Relaxed structures: Ba2TiSnO6

In Ba2TiSnO6 at 5 GPa, every Ti atom was replaced by Zr, Nb or Hf. Each began in the structure of Ba2TiSnO6, and the atoms and the lattice relaxed at 5 GPa within its symmetry.

Ba2ZrSnO6 (P4/mmm), at 5 GPa, relaxed in PBEsol (Quantum ESPRESSO):
{"group": "P4/mmm", "cell": {"a": 4.126, "c": 8.188}, "sites": [["Ba", "2g", 0, 0, 0.2527], ["O", "2e", 0, 0.5, 0.5], ["O", "2f", 0, 0.5, 0], ["O", "2h", 0.5, 0.5, 0.252], ["Sn", "1d", 0.5, 0.5, 0.5], ["Zr", "1c", 0.5, 0.5, 0]]}

Ba2NbSnO6 (P4/mmm), at 5 GPa, relaxed in PBEsol (Quantum ESPRESSO):
{"group": "P4/mmm", "cell": {"a": 4.08, "c": 8.194}, "sites": [["Ba", "2g", 0, 0, 0.2489], ["Nb", "1c", 0.5, 0.5, 0], ["O", "2e", 0, 0.5, 0.5], ["O", "2f", 0, 0.5, 0], ["O", "2h", 0.5, 0.5, 0.2427], ["Sn", "1d", 0.5, 0.5, 0.5]]}
